Relaxed structures: In2GaAlSb4

In In2GaAlSb4, every Sb atom was replaced by P or As. Each began in the structure of In2GaAlSb4, and the atoms and the lattice relaxed within its symmetry.

In2GaAlSb4 (P-4m2), relaxed in r2SCAN (our DFT code):
{"group": "P-4m2", "cell": {"a": 4.496, "c": 12.682}, "sites": [["Al", "1d", 0, 0, 0.5], ["Ga", "1a", 0, 0, 0], ["In", "2f", 0.5, 0.5, 0.2495], ["Sb", "2g", 0, 0.5, 0.1161], ["Sb", "2g", 0, 0.5, 0.6166]]}

In2GaAlSb4 (P-4m2), relaxed in LDA (VASP):
{"group": "P-4m2", "cell": {"a": 4.449, "c": 12.482}, "sites": [["Al", "1d", 0, 0, 0.5], ["Ga", "1a", 0, 0, 0], ["In", "2f", 0.5, 0.5, 0.2489], ["Sb", "2g", 0, 0.5, 0.1159], ["Sb", "2g", 0, 0.5, 0.6176]]}

In2GaAlSb4 (P-4m2), relaxed in BEEF-vdW (VASP):
{"group": "P-4m2", "cell": {"a": 4.58, "c": 12.927}, "sites": [["Al", "1d", 0, 0, 0.5], ["Ga", "1a", 0, 0, 0], ["In", "2f", 0.5, 0.5, 0.2504], ["Sb", "2g", 0, 0.5, 0.1167], ["Sb", "2g", 0, 0.5, 0.6155]]}

In2GaAlP4 (P-4m2), relaxed in r2SCAN (our DFT code):
{"group": "P-4m2", "cell": {"a": 4.011, "c": 11.403}, "sites": [["Al", "1d", 0, 0, 0.5], ["Ga", "1a", 0, 0, 0], ["In", "2f", 0.5, 0.5, 0.2501], ["P", "2g", 0, 0.5, 0.1144], ["P", "2g", 0, 0.5, 0.6138]]}

In2GaAlP4 (P-4m2), relaxed in PBEsol (our DFT code):
{"group": "P-4m2", "cell": {"a": 4.0, "c": 11.345}, "sites": [["Al", "1d", 0, 0, 0.5], ["Ga", "1a", 0, 0, 0], ["In", "2f", 0.5, 0.5, 0.25], ["P", "2g", 0, 0.5, 0.1144], ["P", "2g", 0, 0.5, 0.6141]]}

In2GaAlP4 (P-4m2), relaxed in LDA (VASP):
{"group": "P-4m2", "cell": {"a": 3.973, "c": 11.261}, "sites": [["Al", "1d", 0, 0, 0.5], ["Ga", "1a", 0, 0, 0], ["In", "2f", 0.5, 0.5, 0.2496], ["P", "2g", 0, 0.5, 0.1142], ["P", "2g", 0, 0.5, 0.6145]]}

In2GaAlP4 (P-4m2), relaxed in BEEF-vdW (VASP):
{"group": "P-4m2", "cell": {"a": 4.051, "c": 11.522}, "sites": [["Al", "1d", 0, 0, 0.5], ["Ga", "1a", 0, 0, 0], ["In", "2f", 0.5, 0.5, 0.2509], ["P", "2g", 0, 0.5, 0.115], ["P", "2g", 0, 0.5, 0.6125]]}

In2GaAlAs4 (P-4m2), relaxed in r2SCAN (our DFT code):
{"group": "P-4m2", "cell": {"a": 4.162, "c": 11.776}, "sites": [["Al", "1d", 0, 0, 0.5], ["As", "2g", 0, 0.5, 0.1151], ["As", "2g", 0, 0.5, 0.614], ["Ga", "1a", 0, 0, 0], ["In", "2f", 0.5, 0.5, 0.2503]]}

In2GaAlAs4 (P-4m2), relaxed in PBEsol (our DFT code):
{"group": "P-4m2", "cell": {"a": 4.158, "c": 11.711}, "sites": [["Al", "1d", 0, 0, 0.5], ["As", "2g", 0, 0.5, 0.1152], ["As", "2g", 0, 0.5, 0.6143], ["Ga", "1a", 0, 0, 0], ["In", "2f", 0.5, 0.5, 0.2502]]}

In2GaAlAs4 (P-4m2), relaxed in LDA (VASP):
{"group": "P-4m2", "cell": {"a": 4.128, "c": 11.619}, "sites": [["Al", "1d", 0, 0, 0.5], ["As", "2g", 0, 0.5, 0.1149], ["As", "2g", 0, 0.5, 0.6148], ["Ga", "1a", 0, 0, 0], ["In", "2f", 0.5, 0.5, 0.2498]]}

In2GaAlAs4 (P-4m2), relaxed in BEEF-vdW (VASP):
{"group": "P-4m2", "cell": {"a": 4.239, "c": 12.002}, "sites": [["Al", "1d", 0, 0, 0.5], ["As", "2g", 0, 0.5, 0.1158], ["As", "2g", 0, 0.5, 0.6129], ["Ga", "1a", 0, 0, 0], ["In", "2f", 0.5, 0.5, 0.2512]]}

In2GaAlAs4 (P-4m2), held on the lattice of In2GaAlSb4, relaxed in r2SCAN (our DFT code):
{"group": "P-4m2", "cell": {"a": 4.496, "c": 12.683}, "sites": [["Al", "1d", 0, 0, 0.5], ["As", "2g", 0, 0.5, 0.1173], ["As", "2g", 0, 0.5, 0.6147], ["Ga", "1a", 0, 0, 0], ["In", "2f", 0.5, 0.5, 0.251]]}

In2GaAlAs4 (P-4m2), held on the lattice of In2GaAlSb4, relaxed in PBEsol (our DFT code):
{"group": "P-4m2", "cell": {"a": 4.482, "c": 12.585}, "sites": [["Al", "1d", 0, 0, 0.5], ["As", "2g", 0, 0.5, 0.1172], ["As", "2g", 0, 0.5, 0.615], ["Ga", "1a", 0, 0, 0], ["In", "2f", 0.5, 0.5, 0.2509]]}

In2GaAlAs4 (P-4m2), held on the lattice of In2GaAlSb4, relaxed in LDA (VASP):
{"group": "P-4m2", "cell": {"a": 4.449, "c": 12.483}, "sites": [["Al", "1d", 0, 0, 0.5], ["As", "2g", 0, 0.5, 0.1169], ["As", "2g", 0, 0.5, 0.6157], ["Ga", "1a", 0, 0, 0], ["In", "2f", 0.5, 0.5, 0.2504]]}

In2GaAlAs4 (P-4m2), held on the lattice of In2GaAlSb4, relaxed in BEEF-vdW (VASP):
{"group": "P-4m2", "cell": {"a": 4.58, "c": 12.928}, "sites": [["Al", "1d", 0, 0, 0.5], ["As", "2g", 0, 0.5, 0.1184], ["As", "2g", 0, 0.5, 0.6127], ["Ga", "1a", 0, 0, 0], ["In", "2f", 0.5, 0.5, 0.2525]]}
